Relaxed structures: In6NP3As2

In In6NP3As2, every In atom was replaced by Al or Ga. Each began in the structure of In6NP3As2, and the atoms and the lattice relaxed within its symmetry.

Al6NP3As2 (Pm), relaxed in r2SCAN (VASP):
{"group": "Pm", "cell": {"a": 6.55, "b": 3.792, "c": 9.25, "beta": 90.52}, "sites": [["Al", "1a", 0.0045, 0, 0.9589], ["Al", "1a", 0.2851, 0, 0.6731], ["Al", "1a", 0.6708, 0, 0.3535], ["Al", "1b", 0.1609, 0.5, 0.3202], ["Al", "1b", 0.4929, 0.5, 0.0041], ["Al", "1b", 0.877, 0.5, 0.6885], ["As", "1a", 0.6795, 0, 0.0894], ["As", "1b", 0.5003, 0.5, 0.7452], ["N", "1a", 0.0069, 0, 0.7505], ["P", "1a", 0.3231, 0, 0.4156], ["P", "1b", 0.1526, 0.5, 0.0648], ["P", "1b", 0.8463, 0.5, 0.4361]]}

Al6NP3As2 (Pm), relaxed in PBEsol (VASP):
{"group": "Pm", "cell": {"a": 6.548, "b": 3.79, "c": 9.249, "beta": 90.66}, "sites": [["Al", "1a", 0.0034, 0, 0.9579], ["Al", "1a", 0.2836, 0, 0.6728], ["Al", "1a", 0.671, 0, 0.3554], ["Al", "1b", 0.1605, 0.5, 0.3191], ["Al", "1b", 0.4923, 0.5, 0.0037], ["Al", "1b", 0.8802, 0.5, 0.6899], ["As", "1a", 0.6804, 0, 0.0907], ["As", "1b", 0.5015, 0.5, 0.7439], ["N", "1a", 0.0056, 0, 0.7497], ["P", "1a", 0.3227, 0, 0.4155], ["P", "1b", 0.1513, 0.5, 0.0639], ["P", "1b", 0.8477, 0.5, 0.4374]]}

Ga6NP3As2 (Pm), relaxed in r2SCAN (VASP):
{"group": "Pm", "cell": {"a": 6.581, "b": 3.806, "c": 9.267, "beta": 90.36}, "sites": [["As", "1a", 0.6773, 0, 0.0885], ["As", "1b", 0.4996, 0.5, 0.7472], ["Ga", "1a", 0.0062, 0, 0.9649], ["Ga", "1a", 0.2911, 0, 0.6713], ["Ga", "1a", 0.6699, 0, 0.3525], ["Ga", "1b", 0.162, 0.5, 0.3215], ["Ga", "1b", 0.4925, 0.5, 0.005], ["Ga", "1b", 0.8717, 0.5, 0.6848], ["N", "1a", 0.0051, 0, 0.7499], ["P", "1a", 0.3235, 0, 0.4149], ["P", "1b", 0.1561, 0.5, 0.0677], ["P", "1b", 0.8449, 0.5, 0.432]]}

Ga6NP3As2 (Pm), relaxed in PBEsol (VASP):
{"group": "Pm", "cell": {"a": 6.566, "b": 3.798, "c": 9.243, "beta": 90.41}, "sites": [["As", "1a", 0.6781, 0, 0.0894], ["As", "1b", 0.5003, 0.5, 0.7464], ["Ga", "1a", 0.006, 0, 0.964], ["Ga", "1a", 0.2899, 0, 0.6715], ["Ga", "1a", 0.6695, 0, 0.3542], ["Ga", "1b", 0.1617, 0.5, 0.3203], ["Ga", "1b", 0.4925, 0.5, 0.0052], ["Ga", "1b", 0.8735, 0.5, 0.6852], ["N", "1a", 0.0047, 0, 0.7497], ["P", "1a", 0.3227, 0, 0.4149], ["P", "1b", 0.1555, 0.5, 0.0669], ["P", "1b", 0.8456, 0.5, 0.4323]]}
